Relaxed structures: CoPt8

Films of CoPt8 with (100) faces were cut to different thicknesses. Each has the bulk's composition, and bare surfaces. Indices refer to the conventional cell of the ordered crystal (I4/mmm). On the cubic axes of the simpler crystal in which Co and Pt aren't told apart, (100) is of the type {110}. The in-plane lattice was held at the bulk's, and all atoms relaxed.

The (100) surface of CoPt8 (I4/mmm), 4.1 Å film, spin-polarized, relaxed in PBEsol:
9
Lattice="8.2459 0 0 0 3.8729 0 0 0 15.8215" pbc="T T F"
Pt 0 0 6.616
Pt 2.809 0 6.624
Pt 5.437 0 6.624
Pt 1.409 1.936 7.911
Co 4.123 1.936 7.911
Pt 6.837 1.936 7.911
Pt 0 0 9.206
Pt 2.809 0 9.198
Pt 5.437 0 9.198

The (100) surface of CoPt8 (I4/mmm), 4.1 Å film, spin-polarized, relaxed in r2SCAN:
9
Lattice="8.3067 0 0 0 3.8979 0 0 0 15.8215" pbc="T T F"
Pt 0 0 6.625
Pt 2.834 0 6.618
Pt 5.473 0 6.618
Pt 1.414 1.949 7.911
Co 4.153 1.949 7.911
Pt 6.892 1.949 7.911
Pt 0 0 9.197
Pt 2.834 0 9.203
Pt 5.473 0 9.203

The (100) surface of CoPt8 (I4/mmm), 8.2 Å film, spin-polarized, relaxed in PBEsol:
18
Lattice="8.2459 0 0 0 3.8729 0 0 0 19.9451" pbc="T T F"
Pt 0 0 6.648
Pt 2.819 0 6.638
Pt 5.427 0 6.638
Co 4.123 1.936 7.83
Pt 1.407 1.936 7.871
Pt 6.839 1.936 7.871
Pt 2.772 0 9.257
Pt 5.474 0 9.257
Pt 0 0 9.368
Pt 4.123 1.936 10.577
Pt 1.351 1.936 10.689
Pt 6.895 1.936 10.689
Co 0 0 12.115
Pt 2.716 0 12.074
Pt 5.53 0 12.074
Pt 1.304 1.936 13.307
Pt 4.123 1.936 13.298
Pt 6.942 1.936 13.307

The (100) surface of CoPt8 (I4/mmm), 8.2 Å film, spin-polarized, relaxed in r2SCAN:
18
Lattice="8.3067 0 0 0 3.8979 0 0 0 19.9451" pbc="T T F"
Pt 0 0 6.623
Pt 2.829 0 6.602
Pt 5.478 0 6.602
Co 4.153 1.949 7.806
Pt 1.407 1.949 7.873
Pt 6.9 1.949 7.873
Pt 2.789 0 9.226
Pt 5.517 0 9.226
Pt 0 0 9.378
Pt 4.153 1.949 10.568
Pt 1.364 1.949 10.719
Pt 6.943 1.949 10.719
Co 0 0 12.139
Pt 2.746 0 12.072
Pt 5.56 0 12.072
Pt 1.325 1.949 13.343
Pt 4.153 1.949 13.322
Pt 6.982 1.949 13.343

The (100) surface of CoPt8 (I4/mmm), 12.4 Å film, spin-polarized, relaxed in PBEsol:
27
Lattice="8.2459 0 0 0 3.8729 0 0 0 24.0687" pbc="T T F"
Pt 0 0 6.632
Pt 2.819 0 6.652
Pt 5.426 0 6.652
Co 4.123 1.936 7.808
Pt 1.407 1.936 7.87
Pt 6.838 1.936 7.87
Pt 2.769 0 9.28
Pt 5.476 0 9.28
Pt 0 0 9.35
Pt 4.123 1.936 10.613
Pt 1.338 1.936 10.702
Pt 6.908 1.936 10.702
Co 0 0 12.034
Pt 2.72 0 12.034
Pt 5.526 0 12.034
Pt 1.338 1.936 13.367
Pt 6.908 1.936 13.367
Pt 4.123 1.936 13.456
Pt 0 0 14.718
Pt 2.769 0 14.789
Pt 5.476 0 14.789
Pt 1.407 1.936 16.198
Pt 6.838 1.936 16.198
Co 4.123 1.936 16.261
Pt 0 0 17.437
Pt 2.819 0 17.416
Pt 5.426 0 17.416

The (100) surface of CoPt8 (I4/mmm), 12.4 Å film, spin-polarized, relaxed in r2SCAN:
27
Lattice="8.3067 0 0 0 3.8979 0 0 0 24.0687" pbc="T T F"
Pt 0 0 6.595
Pt 2.835 0 6.606
Pt 5.472 0 6.606
Co 4.153 1.949 7.796
Pt 1.415 1.949 7.85
Pt 6.892 1.949 7.85
Pt 0 0 9.331
Pt 2.79 0 9.252
Pt 5.517 0 9.252
Pt 4.153 1.949 10.599
Pt 1.348 1.949 10.697
Pt 6.959 1.949 10.697
Co 0 0 12.034
Pt 2.74 0 12.034
Pt 5.567 0 12.034
Pt 1.348 1.949 13.371
Pt 6.959 1.949 13.371
Pt 4.153 1.949 13.47
Pt 0 0 14.738
Pt 2.79 0 14.816
Pt 5.517 0 14.816
Pt 1.415 1.949 16.219
Pt 6.892 1.949 16.219
Co 4.153 1.949 16.273
Pt 0 0 17.473
Pt 2.835 0 17.463
Pt 5.472 0 17.463

The (100) surface of CoPt8 (I4/mmm), 16.5 Å film, spin-polarized, relaxed in PBEsol:
36
Lattice="8.2459 0 0 0 3.8729 0 0 0 28.1924" pbc="T T F"
Pt 0 0 6.64
Pt 2.82 0 6.652
Pt 5.426 0 6.652
Co 4.123 1.936 7.801
Pt 1.407 1.936 7.872
Pt 6.839 1.936 7.872
Pt 2.767 0 9.277
Pt 5.479 0 9.277
Pt 0 0 9.357
Pt 4.123 1.936 10.603
Pt 1.336 1.936 10.716
Pt 6.91 1.936 10.716
Co 0 0 12.03
Pt 2.715 0 12.03
Pt 5.531 0 12.03
Pt 1.339 1.936 13.394
Pt 4.123 1.936 13.434
Pt 6.907 1.936 13.394
Pt 0 0 14.759
Pt 2.784 0 14.799
Pt 5.462 0 14.799
Pt 1.408 1.936 16.163
Co 4.123 1.936 16.162
Pt 6.838 1.936 16.163
Pt 2.787 0 17.476
Pt 5.459 0 17.476
Pt 0 0 17.59
Pt 4.123 1.936 18.836
Pt 1.356 1.936 18.915
Pt 6.889 1.936 18.915
Pt 2.716 0 20.321
Pt 5.53 0 20.321
Co 0 0 20.391
Pt 1.303 1.936 21.541
Pt 6.943 1.936 21.541
Pt 4.123 1.936 21.553
